Relaxed structures: MgAg3

In MgAg3, every Mg atom was replaced by Zn or In. Each began in the structure of MgAg3, and the atoms and the lattice relaxed within its symmetry.

MgAg3 (Pmmm), relaxed in PBEsol (our DFT code):
{"group": "Pmmm", "cell": {"a": 3.041, "b": 3.897, "c": 5.769}, "sites": [["Ag", "1c", 0, 0, 0.5], ["Ag", "2t", 0.5, 0.5, 0.251], ["Mg", "1a", 0, 0, 0]]}

MgAg3 (Pmmm), relaxed in OFR2 (VASP):
{"group": "Pmmm", "cell": {"a": 3.043, "b": 3.891, "c": 5.78}, "sites": [["Ag", "1c", 0, 0, 0.5], ["Ag", "2t", 0.5, 0.5, 0.2503], ["Mg", "1a", 0, 0, 0]]}

ZnAg3 (Pmmm), relaxed in PBEsol (our DFT code):
{"group": "Pmmm", "cell": {"a": 2.831, "b": 4.003, "c": 5.648}, "sites": [["Ag", "1c", 0, 0, 0.5], ["Ag", "2t", 0.5, 0.5, 0.2432], ["Zn", "1a", 0, 0, 0]]}

ZnAg3 (Pmmm), relaxed in OFR2 (VASP):
{"group": "Pmmm", "cell": {"a": 2.829, "b": 4.017, "c": 5.655}, "sites": [["Ag", "1c", 0, 0, 0.5], ["Ag", "2t", 0.5, 0.5, 0.2432], ["Zn", "1a", 0, 0, 0]]}

InAg3 (Pmmm), relaxed in r2SCAN (our DFT code):
{"group": "Pmmm", "cell": {"a": 3.014, "b": 4.128, "c": 5.956}, "sites": [["Ag", "1c", 0, 0, 0.5], ["Ag", "2t", 0.5, 0.5, 0.2584], ["In", "1a", 0, 0, 0]]}

InAg3 (Pmmm), relaxed in PBEsol (our DFT code):
{"group": "Pmmm", "cell": {"a": 2.992, "b": 4.064, "c": 5.884}, "sites": [["Ag", "1c", 0, 0, 0.5], ["Ag", "2t", 0.5, 0.5, 0.2579], ["In", "1a", 0, 0, 0]]}

ZnAg3 (Pmmm), held on the lattice of MgAg3, relaxed in r2SCAN (our DFT code):
{"group": "Pmmm", "cell": {"a": 3.09, "b": 3.898, "c": 5.846}, "sites": [["Ag", "1c", 0, 0, 0.5], ["Ag", "2t", 0.5, 0.5, 0.2418], ["Zn", "1a", 0, 0, 0]]}

ZnAg3 (Pmmm), held on the lattice of MgAg3, relaxed in PBEsol (our DFT code):
{"group": "Pmmm", "cell": {"a": 3.041, "b": 3.897, "c": 5.769}, "sites": [["Ag", "1c", 0, 0, 0.5], ["Ag", "2t", 0.5, 0.5, 0.2428], ["Zn", "1a", 0, 0, 0]]}
